Relaxed structures: NbTi3C4

The amount of P in NbTi3C4 was varied, by putting it in place of one C atom (next to 3 Nb and 3 Ti) in cells of 32 and 8 atoms. In each cell the atoms and the lattice relaxed.

NbTi3C4 (R-3m), relaxed in r2SCAN (VASP):
{"group": "R-3m", "cell": {"a": 3.1, "c": 30.278}, "sites": [["C", "6c", 0, 0, 0.1256], ["C", "6c", 0, 0, 0.3768], ["Nb", "3a", 0, 0, 0], ["Ti", "3b", 0, 0, 0.5], ["Ti", "6c", 0, 0, 0.2484]]}

P substituting for C (next to 3 Nb and 3 Ti) in NbTi3C4 (R-3m), 6.25% P, relaxed in PBE (VASP):
{"group": "R3m", "cell": {"a": 6.257, "c": 30.538}, "sites": [["C", "3a", 0, 0, 0.1211], ["C", "3a", 0, 0, 0.3743], ["C", "3a", 0, 0, 0.6273], ["C", "9b", 0.0006, 0.5003, 0.3743], ["C", "9b", 0.0011, 0.5006, 0.1228], ["C", "9b", 0.1667, 0.3335, 0.2092], ["C", "9b", 0.1671, 0.3342, 0.9593], ["Nb", "3a", 0, 0, 0.5002], ["Nb", "9b", 0.1731, 0.3461, 0.8294], ["P", "3a", 0, 0, 0.8782], ["Ti", "3a", 0, 0, 0.0008], ["Ti", "3a", 0, 0, 0.2512], ["Ti", "3a", 0, 0, 0.7478], ["Ti", "9b", 0.0045, 0.5022, 0.0016], ["Ti", "9b", 0.0185, 0.5092, 0.2552], ["Ti", "9b", 0.1677, 0.3354, 0.0813]]}

P substituting for C (next to 3 Nb and 3 Ti) in NbTi3C4 (R-3m), 25% P, relaxed in PBE (VASP):
8
Lattice="1.5862 2.7474 0 1.5862 -2.7474 0 1.5862 -0.9158 -10.7701" pbc="T T T"
Nb 1.586 -0.916 -10.334
C 3.172 -1.832 -9.178
Ti 3.172 0 -7.924
C 1.586 -0.916 -6.7
Ti 3.172 -1.832 -5.56
C 3.172 0 -4.218
Ti 1.586 -0.916 -3.174
P 1.586 0.916 -1.378

P substituting for C (next to 3 Nb and 3 Ti) in NbTi3C4 (R-3m), 25% P, relaxed in r2SCAN (VASP):
8
Lattice="1.588 2.7505 0 1.588 -2.7505 0 1.588 -0.9168 -10.7614" pbc="T T T"
Nb 1.588 -0.917 -10.337
C 3.176 -1.834 -9.163
Ti 3.176 0 -7.921
C 1.588 -0.917 -6.689
Ti 3.176 -1.834 -5.556
C 3.176 0 -4.207
Ti 1.588 -0.917 -3.166
P 1.588 0.917 -1.387
